Relaxed structures: CoNi2B3

Biaxial strain was applied to CoNi2B3 in the (001) plane. Positive strain is tensile. Indices refer to the conventional cell of the ordered crystal (Amm2). The atoms and the rest of the lattice relaxed, so that the only stress is the imposed one.

CoNi2B3 (Amm2), +1% biaxial strain in the (001) plane, relaxed in PBE:
{"group": "Amm2", "cell": {"a": 9.053, "b": 2.96, "c": 7.242}, "sites": [["B", "2a", 0, 0, 0.4359], ["B", "2b", 0.5, 0, 0.5699], ["B", "4c", 0.1679, 0, 0.5688], ["B", "4c", 0.3332, 0, 0.4306], ["Co", "4c", 0.335, 0, 0.1418], ["Ni", "2a", 0, 0, 0.1493], ["Ni", "2b", 0.5, 0, 0.8548], ["Ni", "4c", 0.1674, 0, 0.8539]]}

CoNi2B3 (Amm2), +2% biaxial strain in the (001) plane, relaxed in PBE:
{"group": "Amm2", "cell": {"a": 9.143, "b": 2.989, "c": 7.19}, "sites": [["B", "2a", 0, 0, 0.4365], ["B", "2b", 0.5, 0, 0.5694], ["B", "4c", 0.1678, 0, 0.5682], ["B", "4c", 0.3332, 0, 0.4311], ["Co", "4c", 0.335, 0, 0.1417], ["Ni", "2a", 0, 0, 0.1491], ["Ni", "2b", 0.5, 0, 0.8549], ["Ni", "4c", 0.1675, 0, 0.8541]]}

CoNi2B3 (Amm2), +3% biaxial strain in the (001) plane, relaxed in PBE:
{"group": "Amm2", "cell": {"a": 9.232, "b": 3.019, "c": 7.141}, "sites": [["B", "2a", 0, 0, 0.4371], ["B", "2b", 0.5, 0, 0.5688], ["B", "4c", 0.1678, 0, 0.5676], ["B", "4c", 0.3332, 0, 0.4316], ["Co", "4c", 0.335, 0, 0.1416], ["Ni", "2a", 0, 0, 0.149], ["Ni", "2b", 0.5, 0, 0.855], ["Ni", "4c", 0.1675, 0, 0.8543]]}

CoNi2B3 (Amm2), +3% biaxial strain in the (001) plane, other dimensions held, relaxed in PBE:
{"group": "Amm2", "cell": {"a": 9.232, "b": 3.019, "c": 7.296}, "sites": [["B", "2a", 0, 0, 0.4374], ["B", "2b", 0.5, 0, 0.569], ["B", "4c", 0.1679, 0, 0.5677], ["B", "4c", 0.3332, 0, 0.4318], ["Co", "4c", 0.3352, 0, 0.141], ["Ni", "2a", 0, 0, 0.1491], ["Ni", "2b", 0.5, 0, 0.8551], ["Ni", "4c", 0.1677, 0, 0.8543]]}
